Relaxed structures: AlB4N5

In AlB4N5, every N atom was replaced by P or As. Each began in the structure of AlB4N5, and the atoms and the lattice relaxed within its symmetry.

AlB4N5 (R3m), relaxed in PBEsol+D4:
{"group": "R3m", "cell": {"a": 2.656, "c": 32.818}, "sites": [["Al", "3a", 0, 0, 0.0002], ["B", "3a", 0, 0, 0.1974], ["B", "3a", 0, 0, 0.405], ["B", "3a", 0, 0, 0.5936], ["B", "3a", 0, 0, 0.8013], ["N", "3a", 0, 0, 0.1504], ["N", "3a", 0, 0, 0.3586], ["N", "3a", 0, 0, 0.5465], ["N", "3a", 0, 0, 0.7543], ["N", "3a", 0, 0, 0.9426]]}

AlB4P5 (R3m), relaxed in PBEsol+D4:
{"group": "R3m", "cell": {"a": 3.262, "c": 41.621}, "sites": [["Al", "3a", 0, 0, 0.0019], ["B", "3a", 0, 0, 0.198], ["B", "3a", 0, 0, 0.4072], ["B", "3a", 0, 0, 0.5931], ["B", "3a", 0, 0, 0.8026], ["P", "3a", 0, 0, 0.0587], ["P", "3a", 0, 0, 0.2449], ["P", "3a", 0, 0, 0.4542], ["P", "3a", 0, 0, 0.64], ["P", "3a", 0, 0, 0.8495]]}

AlB4As5 (R3m), relaxed in PBEsol+D4:
{"group": "R3m", "cell": {"a": 3.437, "c": 43.565}, "sites": [["Al", "3a", 0, 0, 0.9984], ["As", "3a", 0, 0, 0.1504], ["As", "3a", 0, 0, 0.3591], ["As", "3a", 0, 0, 0.5462], ["As", "3a", 0, 0, 0.7546], ["As", "3a", 0, 0, 0.9422], ["B", "3a", 0, 0, 0.1976], ["B", "3a", 0, 0, 0.4062], ["B", "3a", 0, 0, 0.5934], ["B", "3a", 0, 0, 0.8018]]}
